Relaxed structures: CrFeSb2

In CrFeSb2, every Sb atom was replaced by P, As or Bi. Each began in the structure of CrFeSb2, and the atoms and the lattice relaxed within its symmetry.

CrFeBi2 (P-3m1), held on the lattice of CrFeSb2, spin-polarized, relaxed in PBEsol (GPAW):
{"group": "P-3m1", "cell": {"a": 3.937, "c": 5.28}, "sites": [["Bi", "2d", "1/3", "2/3", 0.2332], ["Cr", "1b", 0, 0, 0.5], ["Fe", "1a", 0, 0, 0]]}
